Orthorhombic Nb2AlCo5 from first principles

Nb2AlCo5 was derived from NbAl3 (I4/mmm) by replacing 83.3% of the Al by Co in an ordered pattern.

The geometry is from r2SCAN (VASP, 450 eV cutoff) under symmetry constraints. Values from PBEsol (VASP) and the machine-learned potential MACE-MPA-0 follow a separate relaxation.

Computing times, on virtual CPUs of a shared AMD EPYC server
Method | k-points | One run
r2SCAN (VASP) | 8×8×7 | not given
PBEsol (VASP) | 8×8×7 | not given
MACE-MPA-0 | n/a | under 1 s on 1 CPU
PBEsol+DMFT (w2dynamics) | 8×8×6 | 17 min on 16 CPUs
One run is the wall time to compute the 8-atom cell from scratch, at fixed geometry with those k-points, plus any analysis of its bands, orbitals and charges, which differs between methods. DMFT's k-points and times are for primitive cells, which can have fewer atoms, and one run covers its bands and all the iterations of its loop.

r2SCAN tends to overstate a metal's moments. The density of states is a broadened average over interpolated bands, and can be 20% or more from the value at the Fermi level itself. The spins were started parallel, and another order may lie lower.

Property | r2SCAN | PBEsol | MACE-MPA-0
Formation energy (eV/atom) | −0.088 | −0.215 | −0.154
Spin moment per atom (μB) | 0.46 | 0.20 | n/a
Volume per atom (Å³) | 12.66 | 12.17 | 12.82
Density of states within 0.4 eV of E_F (states/eV per atom) | 0.71 | 1.05 | n/a

It has no band gap in r2SCAN, and the states at the Fermi level are mainly Co d. Dynamical mean-field theory (PBEsol+DMFT in w2dynamics; U = 7.3 eV and J = 0.88 eV on Co d; U = 3 eV and J = 0.48 eV on Nb d) describes the paramagnet at 600 K. Such results depend on U and J. The paramagnet is a Fermi liquid. It has a mass enhancement of 1.7 and no large unscreened d moment.

At 0 K, MACE-MPA-0 finds it unstable against strain. Its r2SCAN energy of mixing from NbAl3 and NbCo3 in the I4/mmm structure is −6 meV/atom.

The crystal is orthorhombic (C222). Its primitive cell in extended XYZ format, in Å:
8
Lattice="-1.8287 -1.8287 -3.74 1.8287 1.8287 -3.74 3.7026 -3.7026 0" pbc="T T T"
Co 3.567 -3.567 -3.74
Co 1.987 -1.987 0
Co 1.84 -0.011 -1.87
Co 1.863 -3.691 -1.87
Co 0.011 -1.84 -1.87
Al 3.691 -1.863 -1.87
Nb 0.17 -0.17 0
Nb 1.682 -1.682 -3.74